Relaxed structures: Zr4TiZn5

Films of Zr4TiZn5 with (110) faces were cut to different thicknesses. Each has the bulk's composition, and bare surfaces. The in-plane lattice was held at the bulk's, and all atoms relaxed.

Zr4TiZn5 (P4/mmm), relaxed in r2SCAN+D3(BJ)-ATM:
{"group": "P4/mmm", "cell": {"a": 3.267, "c": 16.404}, "sites": [["Ti", "1a", 0, 0, 0], ["Zn", "1d", 0.5, 0.5, 0.5], ["Zn", "2h", 0.5, 0.5, 0.0868], ["Zn", "2h", 0.5, 0.5, 0.2949], ["Zr", "2g", 0, 0, 0.1926], ["Zr", "2g", 0, 0, 0.3974]]}

The (110) surface of Zr4TiZn5 (P4/mmm), 4.6 Å film, relaxed in r2SCAN:
20
Lattice="16.4789 0 0 0 4.6372 0 0 0 15.2936" pbc="T T F"
Zn 1.354 0 6.148
Zn 8.239 0 6.075
Zn 15.125 0 6.148
Zr 6.791 2.319 6.564
Zr 9.688 2.319 6.564
Zn 4.924 0 6.655
Zn 11.555 0 6.655
Zr 2.992 2.319 6.668
Zr 13.487 2.319 6.668
Ti 0 2.319 6.839
Ti 0 0 8.454
Zr 2.992 0 8.625
Zr 13.487 0 8.625
Zn 4.924 2.319 8.638
Zn 11.555 2.319 8.638
Zr 6.791 0 8.73
Zr 9.688 0 8.73
Zn 1.354 2.319 9.146
Zn 15.125 2.319 9.146
Zn 8.239 2.319 9.219

The (110) surface of Zr4TiZn5 (P4/mmm), 4.6 Å film, relaxed in PBEsol:
20
Lattice="16.3928 0 0 0 4.5872 0 0 0 15.2936" pbc="T T F"
Zn 1.35 0 6.146
Zn 8.196 0 6.071
Zn 15.043 0 6.146
Zn 4.888 0 6.613
Zn 11.505 0 6.613
Zr 6.747 2.294 6.607
Zr 9.645 2.294 6.607
Zr 2.974 2.294 6.698
Zr 13.419 2.294 6.698
Ti 0 2.294 6.848
Ti 0 0 8.446
Zr 2.974 0 8.595
Zr 13.419 0 8.595
Zr 6.747 0 8.686
Zr 9.645 0 8.686
Zn 4.888 2.294 8.68
Zn 11.505 2.294 8.68
Zn 1.35 2.294 9.147
Zn 15.043 2.294 9.147
Zn 8.196 2.294 9.223

The (110) surface of Zr4TiZn5 (P4/mmm), 4.6 Å film, relaxed in r2SCAN+D3(BJ)-ATM:
20
Lattice="16.4125 0 0 0 4.6194 0 0 0 15.2936" pbc="T T F"
Zn 1.35 0 6.142
Zn 8.206 0 6.075
Zn 15.062 0 6.142
Zr 6.758 2.31 6.561
Zr 9.655 2.31 6.561
Zn 4.902 0 6.651
Zn 11.51 0 6.651
Zr 2.984 2.31 6.663
Zr 13.429 2.31 6.663
Ti 0 2.31 6.842
Ti 0 0 8.451
Zr 2.984 0 8.631
Zr 13.429 0 8.631
Zn 4.902 2.31 8.643
Zn 11.51 2.31 8.643
Zr 6.758 0 8.732
Zr 9.655 0 8.732
Zn 1.35 2.31 9.151
Zn 8.206 2.31 9.218
Zn 15.062 2.31 9.151

The (110) surface of Zr4TiZn5 (P4/mmm), 6.9 Å film, relaxed in r2SCAN:
30
Lattice="16.4789 0 0 0 4.6372 0 0 0 17.5872" pbc="T T F"
Zn 4.796 0 6.412
Zn 11.682 0 6.412
Zr 3.136 2.319 6.399
Zr 13.343 2.319 6.399
Zn 1.417 0 6.45
Zn 8.239 0 6.504
Zn 15.062 0 6.45
Zr 6.459 2.319 6.601
Zr 10.019 2.319 6.601
Ti 0 2.319 6.716
Ti 0 0 8.794
Zr 3.152 0 8.794
Zr 6.506 0 8.794
Zr 9.972 0 8.794
Zr 13.327 0 8.794
Zn 1.577 2.319 8.794
Zn 4.724 2.319 8.794
Zn 8.239 2.319 8.794
Zn 11.755 2.319 8.794
Zn 14.902 2.319 8.794
Ti 0 2.319 10.871
Zr 6.459 2.319 10.986
Zr 10.019 2.319 10.986
Zn 1.417 0 11.137
Zn 8.239 0 11.083
Zn 15.062 0 11.137
Zn 4.796 0 11.175
Zn 11.682 0 11.175
Zr 3.136 2.319 11.188
Zr 13.343 2.319 11.188

The (110) surface of Zr4TiZn5 (P4/mmm), 6.9 Å film, relaxed in PBEsol:
30
Lattice="16.3928 0 0 0 4.5872 0 0 0 17.5872" pbc="T T F"
Zn 4.783 0 6.42
Zn 11.61 0 6.42
Zn 1.41 0 6.459
Zn 8.196 0 6.503
Zn 14.982 0 6.459
Zr 3.11 2.294 6.479
Zr 13.282 2.294 6.479
Zr 6.439 2.294 6.637
Zr 9.954 2.294 6.637
Ti 0 2.294 6.701
Ti 0 0 8.794
Zr 3.145 0 8.794
Zr 6.476 0 8.794
Zr 9.917 0 8.794
Zr 13.248 0 8.794
Zn 1.53 2.294 8.794
Zn 4.723 2.294 8.794
Zn 8.196 2.294 8.794
Zn 11.67 2.294 8.794
Zn 14.863 2.294 8.794
Ti 0 2.294 10.886
Zr 6.439 2.294 10.95
Zr 9.954 2.294 10.95
Zn 1.41 0 11.128
Zn 8.196 0 11.084
Zn 14.982 0 11.128
Zr 3.11 2.294 11.109
Zr 13.282 2.294 11.109
Zn 4.783 0 11.167
Zn 11.61 0 11.167

The (110) surface of Zr4TiZn5 (P4/mmm), 6.9 Å film, relaxed in r2SCAN+D3(BJ)-ATM:
30
Lattice="16.4125 0 0 0 4.6194 0 0 0 17.5872" pbc="T T F"
Zn 4.779 0 6.418
Zn 11.634 0 6.418
Zr 3.125 2.31 6.398
Zr 13.288 2.31 6.398
Zn 1.412 0 6.457
Zn 8.206 0 6.509
Zn 15.001 0 6.457
Zr 6.436 2.31 6.599
Zr 9.977 2.31 6.599
Ti 0 2.31 6.72
Ti 0 0 8.794
Zr 3.14 0 8.794
Zr 6.482 0 8.794
Zr 9.931 0 8.794
Zr 13.272 0 8.794
Zn 1.573 2.31 8.794
Zn 4.706 2.31 8.794
Zn 8.206 2.31 8.794
Zn 11.706 2.31 8.794
Zn 14.84 2.31 8.794
Ti 0 2.31 10.867
Zr 6.436 2.31 10.989
Zr 9.977 2.31 10.989
Zn 1.412 0 11.13
Zn 8.206 0 11.078
Zn 15.001 0 11.13
Zn 4.779 0 11.169
Zn 11.634 0 11.169
Zr 3.125 2.31 11.189
Zr 13.288 2.31 11.189

The (110) surface of Zr4TiZn5 (P4/mmm), 9.2 Å film, relaxed in r2SCAN:
40
Lattice="16.4789 0 0 0 4.6372 0 0 0 19.8808" pbc="T T F"
Zr 3.179 2.319 6.39
Zr 6.538 2.319 6.404
Zr 9.94 2.319 6.404
Zr 13.3 2.319 6.39
Zn 1.422 0 6.529
Zn 4.878 0 6.468
Zn 8.239 0 6.489
Zn 11.601 0 6.468
Zn 15.056 0 6.529
Ti 0 2.319 6.615
Zn 4.86 2.319 8.712
Zn 8.239 2.319 8.691
Zn 11.619 2.319 8.712
Ti 0 0 8.835
Zr 3.202 0 8.774
Zr 6.557 0 8.811
Zr 9.922 0 8.811
Zr 13.277 0 8.774
Zn 1.504 2.319 8.787
Zn 14.975 2.319 8.787
Ti 0 2.319 11.046
Zn 1.504 0 11.094
Zn 14.975 0 11.094
Zr 3.202 2.319 11.106
Zr 6.557 2.319 11.07
Zr 9.922 2.319 11.07
Zr 13.277 2.319 11.106
Zn 4.86 0 11.169
Zn 8.239 0 11.19
Zn 11.619 0 11.169
Ti 0 0 13.266
Zn 1.422 2.319 13.351
Zn 4.878 2.319 13.413
Zn 8.239 2.319 13.392
Zn 11.601 2.319 13.413
Zn 15.056 2.319 13.351
Zr 3.179 0 13.491
Zr 6.538 0 13.476
Zr 9.94 0 13.476
Zr 13.3 0 13.491

The (110) surface of Zr4TiZn5 (P4/mmm), 9.2 Å film, relaxed in PBEsol:
40
Lattice="16.3928 0 0 0 4.5872 0 0 0 19.8808" pbc="T T F"
Zn 1.421 0 6.531
Zn 4.839 0 6.502
Zn 8.196 0 6.508
Zn 11.554 0 6.502
Zn 14.971 0 6.531
Zr 3.146 2.294 6.459
Zr 6.502 2.294 6.471
Zr 9.891 2.294 6.471
Zr 13.247 2.294 6.459
Ti 0 2.294 6.617
Zn 4.832 2.294 8.738
Zn 8.196 2.294 8.718
Zn 11.561 2.294 8.738
Ti 0 0 8.81
Zr 3.18 0 8.792
Zr 6.524 0 8.824
Zr 9.869 0 8.824
Zr 13.213 0 8.792
Zn 1.468 2.294 8.809
Zn 14.924 2.294 8.809
Zn 1.468 0 11.072
Zn 4.832 0 11.143
Zn 11.561 0 11.143
Zn 14.924 0 11.072
Ti 0 2.294 11.071
Zr 3.18 2.294 11.089
Zr 6.524 2.294 11.057
Zr 9.869 2.294 11.057
Zr 13.213 2.294 11.089
Zn 8.196 0 11.163
Ti 0 0 13.264
Zr 3.146 0 13.422
Zr 6.502 0 13.41
Zr 9.891 0 13.41
Zr 13.247 0 13.422
Zn 1.421 2.294 13.35
Zn 4.839 2.294 13.378
Zn 8.196 2.294 13.373
Zn 11.554 2.294 13.378
Zn 14.971 2.294 13.35

The (110) surface of Zr4TiZn5 (P4/mmm), 9.2 Å film, relaxed in r2SCAN+D3(BJ)-ATM:
40
Lattice="16.4125 0 0 0 4.6194 0 0 0 19.8808" pbc="T T F"
Zr 3.168 2.31 6.393
Zr 6.512 2.31 6.401
Zr 9.901 2.31 6.401
Zr 13.244 2.31 6.393
Zn 1.418 0 6.544
Zn 4.858 0 6.48
Zn 8.206 0 6.505
Zn 11.555 0 6.48
Zn 14.995 0 6.544
Ti 0 2.31 6.617
Zn 4.842 2.31 8.708
Zn 8.206 2.31 8.687
Zn 11.57 2.31 8.708
Ti 0 0 8.845
Zr 3.19 0 8.783
Zr 6.53 0 8.817
Zr 9.883 0 8.817
Zr 13.222 0 8.783
Zn 1.498 2.31 8.784
Zn 14.914 2.31 8.784
Ti 0 2.31 11.036
Zn 1.498 0 11.097
Zn 14.914 0 11.097
Zr 3.19 2.31 11.097
Zr 6.53 2.31 11.064
Zr 9.883 2.31 11.064
Zr 13.222 2.31 11.097
Zn 4.842 0 11.172
Zn 8.206 0 11.194
Zn 11.57 0 11.172
Ti 0 0 13.264
Zn 1.418 2.31 13.337
Zn 14.995 2.31 13.337
Zn 4.858 2.31 13.401
Zn 8.206 2.31 13.376
Zn 11.555 2.31 13.401
Zr 3.168 0 13.488
Zr 6.512 0 13.479
Zr 9.901 0 13.479
Zr 13.244 0 13.488
